Relaxed structures: Ba2SrTi3O9

In Ba2SrTi3O9, every Ti atom was replaced by Zr, Sn or Hf. Each began in the structure of Ba2SrTi3O9, and the atoms and the lattice relaxed within its symmetry.

Ba2SrZr3O9 (P4/mmm), relaxed in r2SCAN (VASP):
{"group": "P4/mmm", "cell": {"a": 4.188, "c": 12.562}, "sites": [["Ba", "2h", 0.5, 0.5, 0.1682], ["O", "1b", 0, 0, 0.5], ["O", "2f", 0, 0.5, 0], ["O", "2g", 0, 0, 0.1677], ["O", "4i", 0, 0.5, 0.3383], ["Sr", "1d", 0.5, 0.5, 0.5], ["Zr", "1a", 0, 0, 0], ["Zr", "2g", 0, 0, 0.3361]]}

Ba2SrZr3O9 (P4/mmm), relaxed in PBEsol (VASP):
{"group": "P4/mmm", "cell": {"a": 4.166, "c": 12.498}, "sites": [["Ba", "2h", 0.5, 0.5, 0.168], ["O", "1b", 0, 0, 0.5], ["O", "2f", 0, 0.5, 0], ["O", "2g", 0, 0, 0.1676], ["O", "4i", 0, 0.5, 0.3378], ["Sr", "1d", 0.5, 0.5, 0.5], ["Zr", "1a", 0, 0, 0], ["Zr", "2g", 0, 0, 0.3357]]}

Ba2SrSn3O9 (P4/mmm), relaxed in r2SCAN (VASP):
{"group": "P4/mmm", "cell": {"a": 4.113, "c": 12.337}, "sites": [["Ba", "2h", 0.5, 0.5, 0.1688], ["O", "1b", 0, 0, 0.5], ["O", "2f", 0, 0.5, 0], ["O", "2g", 0, 0, 0.168], ["O", "4i", 0, 0.5, 0.3386], ["Sn", "1a", 0, 0, 0], ["Sn", "2g", 0, 0, 0.3359], ["Sr", "1d", 0.5, 0.5, 0.5]]}

Ba2SrHf3O9 (P4/mmm), relaxed in r2SCAN (VASP):
{"group": "P4/mmm", "cell": {"a": 4.144, "c": 12.432}, "sites": [["Ba", "2h", 0.5, 0.5, 0.1682], ["Hf", "1a", 0, 0, 0], ["Hf", "2g", 0, 0, 0.3361], ["O", "1b", 0, 0, 0.5], ["O", "2f", 0, 0.5, 0], ["O", "2g", 0, 0, 0.1677], ["O", "4i", 0, 0.5, 0.3382], ["Sr", "1d", 0.5, 0.5, 0.5]]}

Ba2SrSn3O9 (P4/mmm), held on the lattice of Ba2SrTi3O9, relaxed in r2SCAN (VASP):
{"group": "P4/mmm", "cell": {"a": 3.97, "c": 11.909}, "sites": [["Ba", "2h", 0.5, 0.5, 0.169], ["O", "1b", 0, 0, 0.5], ["O", "2f", 0, 0.5, 0], ["O", "2g", 0, 0, 0.1678], ["O", "4i", 0, 0.5, 0.3389], ["Sn", "1a", 0, 0, 0], ["Sn", "2g", 0, 0, 0.3355], ["Sr", "1d", 0.5, 0.5, 0.5]]}

Ba2SrSn3O9 (P4/mmm), held on the lattice of Ba2SrTi3O9, relaxed in PBEsol (VASP):
{"group": "P4/mmm", "cell": {"a": 3.947, "c": 11.838}, "sites": [["Ba", "2h", 0.5, 0.5, 0.169], ["O", "1b", 0, 0, 0.5], ["O", "2f", 0, 0.5, 0], ["O", "2g", 0, 0, 0.1677], ["O", "4i", 0, 0.5, 0.3389], ["Sn", "1a", 0, 0, 0], ["Sn", "2g", 0, 0, 0.3352], ["Sr", "1d", 0.5, 0.5, 0.5]]}
